Relaxed structures: Cr3Au5

Hydrostatic pressure was applied to Cr3Au5. The atoms and the lattice relaxed at each pressure.

Cr3Au5 (Cmmm), spin-polarized, not the ground state, relaxed in PBEsol:
{"group": "Cmmm", "cell": {"a": 7.192, "b": 8.465, "c": 4.293}, "sites": [["Au", "2b", 0, 0.5, 0], ["Au", "4e", 0.25, 0.25, 0], ["Au", "4h", 0.2214, 0, 0.5], ["Cr", "2a", 0, 0, 0], ["Cr", "4j", 0, 0.2694, 0.5]]}

Cr3Au5 (Cmmm), spin-polarized, not the ground state, relaxed in HSE06:
{"group": "Cmmm", "cell": {"a": 7.617, "b": 8.443, "c": 4.321}, "sites": [["Au", "2b", 0, 0.5, 0], ["Au", "4e", 0.25, 0.25, 0], ["Au", "4h", 0.2278, 0, 0.5], ["Cr", "2a", 0, 0, 0], ["Cr", "4j", 0, 0.2684, 0.5]]}

Cr3Au5 (Cmmm), at 2 GPa, spin-polarized, not the ground state, relaxed in PBEsol:
{"group": "Cmmm", "cell": {"a": 7.156, "b": 8.432, "c": 4.271}, "sites": [["Au", "2b", 0, 0.5, 0], ["Au", "4e", 0.25, 0.25, 0], ["Au", "4h", 0.2218, 0, 0.5], ["Cr", "2a", 0, 0, 0], ["Cr", "4j", 0, 0.2689, 0.5]]}

Cr3Au5 (Cmmm), at 2 GPa, spin-polarized, not the ground state, relaxed in HSE06:
{"group": "Cmmm", "cell": {"a": 7.574, "b": 8.402, "c": 4.293}, "sites": [["Au", "2b", 0, 0.5, 0], ["Au", "4e", 0.25, 0.25, 0], ["Au", "4h", 0.2281, 0, 0.5], ["Cr", "2a", 0, 0, 0], ["Cr", "4j", 0, 0.2681, 0.5]]}

Cr3Au5 (Cmmm), at 4 GPa, spin-polarized, not the ground state, relaxed in PBEsol:
{"group": "Cmmm", "cell": {"a": 7.122, "b": 8.401, "c": 4.25}, "sites": [["Au", "2b", 0, 0.5, 0], ["Au", "4e", 0.25, 0.25, 0], ["Au", "4h", 0.2221, 0, 0.5], ["Cr", "2a", 0, 0, 0], ["Cr", "4j", 0, 0.2684, 0.5]]}

Cr3Au5 (Cmmm), at 4 GPa, spin-polarized, not the ground state, relaxed in HSE06:
{"group": "Cmmm", "cell": {"a": 7.532, "b": 8.367, "c": 4.268}, "sites": [["Au", "2b", 0, 0.5, 0], ["Au", "4e", 0.25, 0.25, 0], ["Au", "4h", 0.2283, 0, 0.5], ["Cr", "2a", 0, 0, 0], ["Cr", "4j", 0, 0.2678, 0.5]]}

Cr3Au5 (Cmmm), at 6 GPa, spin-polarized, not the ground state, relaxed in PBEsol:
{"group": "Cmmm", "cell": {"a": 7.088, "b": 8.373, "c": 4.23}, "sites": [["Au", "2b", 0, 0.5, 0], ["Au", "4e", 0.25, 0.25, 0], ["Au", "4h", 0.2225, 0, 0.5], ["Cr", "2a", 0, 0, 0], ["Cr", "4j", 0, 0.2678, 0.5]]}

Cr3Au5 (Cmmm), at 6 GPa, spin-polarized, not the ground state, relaxed in HSE06:
{"group": "Cmmm", "cell": {"a": 7.499, "b": 8.33, "c": 4.244}, "sites": [["Au", "2b", 0, 0.5, 0], ["Au", "4e", 0.25, 0.25, 0], ["Au", "4h", 0.2284, 0, 0.5], ["Cr", "2a", 0, 0, 0], ["Cr", "4j", 0, 0.2675, 0.5]]}
